Orthorhombic DyCoGe from first principles

The starting structure is Materials Project mp-1102863.

VASP relaxed the atoms and the lattice in PBE, with PBE PAW potentials (Co, Ge_d, Dy_3), a 520 eV cutoff, Gaussian smearing of 0.1 eV and 4×6×4 k-points along the computed cell's own vectors. The spins are collinear and spin–orbit coupling is left out, so no moment has an orbital part. An atom's moment is the part within a sphere round it, so the atoms' moments needn't add up to the cell's.

Computing times, on virtual CPUs of a shared server
Method | k-points | Work | Runs | Total CPU time
PBE (VASP) | 4×6×4 | 1 cell of 12 atoms, relaxed | 5 | 7.6 h
A total includes any relaxation, mostly from another method's geometry, and further runs for band edges, spin states, other properties or references, whose cells and meshes can differ.

The 4f electrons of Dy are frozen in the core, as in Dy³⁺, so no computed moment includes theirs. By Hund's rules the free ion has 10 μB, from spin and orbit together, and a crystal's field can lower that. The PBE formation energy is against the pure elements, each relaxed by the same method, and has no fitted corrections. In a test on known compounds, such values lay typically 0.05 eV per atom from measured enthalpies, and over 0.18 in one case of ten. It doesn't show whether the crystal is stable against other compounds.

The crystal is orthorhombic (Pnma). Its 12-atom cell in POSCAR format:
DyCoGe
1.0
6.9201 0 0
0 4.2485 0
0 0 7.1258
Co Ge Dy
4 4 4
Direct
0.1522 0.25 0.566
0.6522 0.25 0.934
0.8478 0.75 0.434
0.3478 0.75 0.066
0.7988 0.25 0.6031
0.2988 0.25 0.8969
0.2012 0.75 0.3969
0.7012 0.75 0.1031
0.9864 0.25 0.1957
0.4864 0.25 0.3043
0.0136 0.75 0.8043
0.5136 0.75 0.6957

Spin moments in μB, without the 4f electrons of Dy, in the same order of atoms:
PBE: 0.00 0.00 0.00 0.00 0.00 0.00 0.00 0.00 0.00 0.00 0.00 0.00

Net spin moment of the 12-atom cell, without the 4f electrons of Dy: PBE gives 0.00 μB
Formation energy: PBE gives −0.662 eV/atom
Volume: PBE gives 17.46 Å³ per atom

In PBE the state given has no atom with a moment of 0.1 μB or more, and no gap or one of under 0.1 eV. Its spins started with sizes of 2.5 μB on Co. The crystal was first relaxed from a start with parallel spins, and two other patterns of signs were then tried at that geometry. Both ended with much the same moments as the first. An order that wasn't tried may lie lower. The relaxation kept the symmetry of the atoms and their starting spins. Any distortions of under 0.02 Å were then averaged out.